Tm2NiAu4In4 (P4/mmm)

The starting structure is that of Ce2IrIn8 (P4/mmm), with Ce replaced by Tm, Ir replaced by Ni, and the In on one of its sites replaced by Au.

Method
VASP relaxed the atoms and the lattice in PBE, with PBE PAW potentials (Ni_pv, In_d, Tm_3, Au), a 520 eV cutoff, Gaussian smearing of 0.1 eV and 6×6×3 k-points along the computed cell's own vectors. The spins are collinear and spin–orbit coupling is left out, so no moment has an orbital part. An atom's moment is the part within a sphere round it, so the atoms' moments needn't add up to the cell's.

Computing times, on virtual CPUs of a shared Intel Xeon server
Method | k-points | Work | Runs | Total CPU time
PBE (VASP) | 6×6×3 | 1 cell of 11 atoms, relaxed | 8 | 9.1 h
A total includes any relaxation, mostly from another method's geometry, and further runs for band edges, spin states, other properties or references, whose cells and meshes can differ.

The 4f electrons of Tm are frozen in the core, as in Tm³⁺, so no computed moment includes theirs. By Hund's rules the free ion has 7 μB, from spin and orbit together, and a crystal's field can lower that. The PBE formation energy is against the pure elements, each relaxed by the same method, and has no fitted corrections. In a test on known compounds, such values lay typically 0.05 eV per atom from measured enthalpies, and over 0.18 in one case of ten. It doesn't show whether the crystal is stable against other compounds.

Structure
The crystal is tetragonal, P4/mmm (No. 123), with a = 4.759 Å, c = 10.665 Å. These and the sites are of the conventional cell, and the computed one has 11 atoms.

Element | Site | Position | Spin moment in PBE, without the 4f electrons of Tm (μB)
Ni | 1a | 0, 0, 0 | 0.00
In | 2h | 1/2, 1/2, 0.2780 | 0.00
In | 2e | 0, 1/2, 1/2 | 0.00
Tm | 2g | 0, 0, 0.2886 | 0.00
Au | 4i | 0, 1/2, 0.1275 | 0.00

Results
Property | Method and value
Net spin moment of the 11-atom cell, without the 4f electrons of Tm | PBE gives 0.00 μB
Formation energy | PBE gives −0.335 eV/atom
Volume | PBE gives 21.96 Å³ per atom

In PBE the state given has no atom with a moment of 0.1 μB or more, and no gap or one of under 0.1 eV. Its spins started with sizes of 1.5 μB on Ni. The crystal was first relaxed from a start with parallel spins, and two other patterns of signs were then tried at that geometry. Both ended with much the same moments as the first. An order that wasn't tried may lie lower. The relaxation kept the symmetry of the atoms and their starting spins. Any distortions of under 0.02 Å were then averaged out.